Relaxed structures: MnTe

In MnTe, the spins of the Mn atoms were started parallel, alternating in sign from one plane of Mn to the next, or absent. The atoms, the lattice and the sizes of the moments relaxed in each state.

MnTe (P63/mmc), spins ferromagnetic, relaxed in PBE (VASP):
{"group": "P6_3/mmc", "cell": {"a": 4.223, "c": 5.912}, "sites": [["Mn", "2a", 0, 0, 0], ["Te", "2c", "1/3", "2/3", 0.25]]}

MnTe (P63/mmc), spins ferromagnetic, relaxed in PBEsol (GPAW):
{"group": "P6_3/mmc", "cell": {"a": 4.113, "c": 5.571}, "sites": [["Mn", "2a", 0, 0, 0], ["Te", "2c", "1/3", "2/3", 0.25]]}

MnTe (P63/mmc), spins alternating (0001) planes, relaxed in PBE (VASP):
{"group": "P6_3/mmc", "cell": {"a": 4.099, "c": 6.447}, "sites": [["Mn", "2a", 0, 0, 0], ["Te", "2c", "1/3", "2/3", 0.25]]}

MnTe (P63/mmc), spins alternating (0001) planes, relaxed in PBEsol (CP2K):
{"group": "P6_3/mmc", "cell": {"a": 4.051, "c": 6.375}, "sites": [["Mn", "2a", 0, 0, 0], ["Te", "2c", "1/3", "2/3", 0.25]]}

MnTe (started in P63/mmc), spins alternating (10-10) planes, relaxed in PBE (VASP):
{"group": "Cmcm", "cell": {"a": 4.126, "b": 7.283, "c": 6.332}, "sites": [["Mn", "4a", 0, 0, 0], ["Te", "4c", 0, 0.3336, 0.25]]}

MnTe (P63/mmc), no spin, relaxed in PBE (VASP):
{"group": "P6_3/mmc", "cell": {"a": 4.093, "c": 4.912}, "sites": [["Mn", "2a", 0, 0, 0], ["Te", "2c", "1/3", "2/3", 0.25]]}

MnTe (P63/mmc), no spin, relaxed in PBEsol (GPAW):
{"group": "P6_3/mmc", "cell": {"a": 4.027, "c": 4.851}, "sites": [["Mn", "2a", 0, 0, 0], ["Te", "2c", "1/3", "2/3", 0.25]]}
